Relaxed structures: SnSi5C6

In SnSi5C6, every Sn atom was replaced by Ge, Zr or Ta. Each began in the structure of SnSi5C6, and the atoms and the lattice relaxed within its symmetry.

GeSi5C6 (P3m1), relaxed in LDA (VASP):
{"group": "P3m1", "cell": {"a": 3.089, "c": 15.177}, "sites": [["C", "1a", 0, 0, 0.2033], ["C", "1a", 0, 0, 0.544], ["C", "1b", "1/3", "2/3", 0.3794], ["C", "1b", "1/3", "2/3", 0.8735], ["C", "1c", "2/3", "1/3", 0.0391], ["C", "1c", "2/3", "1/3", 0.7088], ["Ge", "1a", 0, 0, 0.3332], ["Si", "1a", 0, 0, 0.668], ["Si", "1b", "1/3", "2/3", 0.5031], ["Si", "1b", "1/3", "2/3", 0.9979], ["Si", "1c", "2/3", "1/3", 0.1631], ["Si", "1c", "2/3", "1/3", 0.8328]]}

GeSi5C6 (P3m1), held on the lattice of SnSi5C6, relaxed in LDA (VASP):
{"group": "P3m1", "cell": {"a": 3.143, "c": 15.517}, "sites": [["C", "1a", 0, 0, 0.2033], ["C", "1a", 0, 0, 0.5441], ["C", "1b", "1/3", "2/3", 0.3795], ["C", "1b", "1/3", "2/3", 0.8736], ["C", "1c", "2/3", "1/3", 0.0392], ["C", "1c", "2/3", "1/3", 0.7089], ["Ge", "1a", 0, 0, 0.3334], ["Si", "1a", 0, 0, 0.6678], ["Si", "1b", "1/3", "2/3", 0.5029], ["Si", "1b", "1/3", "2/3", 0.9979], ["Si", "1c", "2/3", "1/3", 0.163], ["Si", "1c", "2/3", "1/3", 0.8327]]}
